Tetragonal Sr2CaV2O7 from first principles

The starting structure is that of Sr3Ti2O7 (I4/mmm), with Ti replaced by V, and the Sr on one of its sites replaced by Ca.

VASP relaxed the atoms and the lattice in PBE+U, with PBE PAW potentials (O, Ca_pv, V_pv, Sr_sv), a 520 eV cutoff, Gaussian smearing of 0.05 eV, U = 3.25 eV on V d and 4×4×4 k-points along the computed cell's own vectors. r2SCAN was run once at that geometry, with no U, from the same starting spins. The spins are collinear and spin–orbit coupling is left out, so no moment has an orbital part. An atom's moment is the part within a sphere round it, so the atoms' moments needn't add up to the cell's. In a test, such moments on V to Ni lay typically 0.2 to 0.4 μB from measured ordered moments. In a test, a search of spin orders like the one below ended with antiparallel spins for three in four known antiferromagnets, and with parallel ones for seven in eight ferromagnets.

Computing times, on virtual CPUs of a shared server
Method | k-points | Work | Runs | Total CPU time
PBE+U (VASP) | 4×4×4 | 1 cell of 24 atoms, relaxed | 9 | 6.3 h
r2SCAN (VASP) | 4×4×4 | 1 cell of 24 atoms, fixed geometry | 1 | 71 min
A total includes any relaxation, mostly from another method's geometry, and further runs for band edges, spin states, other properties or references, whose cells and meshes can differ.

A machine-learned potential finds that the relaxed structure, once disturbed, distorts and gains about 7 meV per atom or more. The PBE+U formation energy is against the pure elements, each relaxed by the same method but with no U on V. It includes the fitted corrections of Wang et al. (2021) that the Materials Project uses: −0.687 eV for each O and −1.700 eV for each V. In a test on known compounds, such values lay typically 0.05 eV per atom from measured enthalpies, and over 0.18 in one case of ten. It doesn't show whether the crystal is stable against other compounds.

Property | Method and value
Net spin moment of the 24-atom cell | PBE+U gives 0.00 μB, r2SCAN gives 0.02 μB
Formation energy | PBE+U gives −2.961 eV/atom
Volume | PBE+U gives 12.83 Å³ per atom

In PBE+U the state given has antiparallel spins that cancel, and a gap at the computed k-points. Its spins started with sizes of 3 μB on V. The cell was doubled to hold this order. The crystal was first relaxed from a start with parallel spins, and two other patterns of signs were then tried at that geometry. The lower lay 45 meV per atom of V below the first state, so it was relaxed in its turn and is the one given. The first had parallel spins, with a net moment of 4.00 μB for this cell. An order that wasn't tried may lie lower. The relaxation kept the symmetry of the atoms and their starting spins. Any distortions of under 0.02 Å were then averaged out.

The crystal is tetragonal (I4/mmm). Its 24-atom cell in fractional coordinates:
a, b, c = 5.579, 5.579, 10.281 Å; α, β, γ = 105.74°, 90°, 90°
O 0.75 0.6572 0.8143
O 0.5 0.3078 0.6156
O 0 0 0
O 0.75 0.3428 0.1857
O 0.25 0.3428 0.1857
O 0.25 0.6572 0.8143
O 0.5 0.6922 0.3844
O 0.25 0.1572 0.8143
O 0 0.8078 0.6156
O 0.5 0.5 0
O 0.25 0.8428 0.1857
O 0.75 0.8428 0.1857
O 0.75 0.1572 0.8143
O 0 0.1922 0.3844
Ca 0.5 0 0
Ca 0 0.5 0
V 0.5 0.5962 0.1923
V 0.5 0.4038 0.8077
V 0 0.0962 0.1923
V 0 0.9038 0.8077
Sr 0.5 0.8201 0.6402
Sr 0.5 0.1799 0.3598
Sr 0 0.3201 0.6402
Sr 0 0.6799 0.3598

Spin moments in μB, in the same order of atoms:
PBE+U: 0.00 0.03 0.00 0.00 0.00 0.00 −0.03 0.00 −0.03 0.00 0.00 0.00 0.00 0.03 0.00 0.00 0.96 −0.96 −0.96 0.96 0.00 0.00 0.00 0.00
r2SCAN: 0.00 0.03 0.00 0.00 0.00 0.00 −0.03 0.00 −0.03 0.00 0.00 0.00 0.00 0.03 0.00 0.00 0.90 −0.89 −0.89 0.90 0.00 0.00 0.00 0.00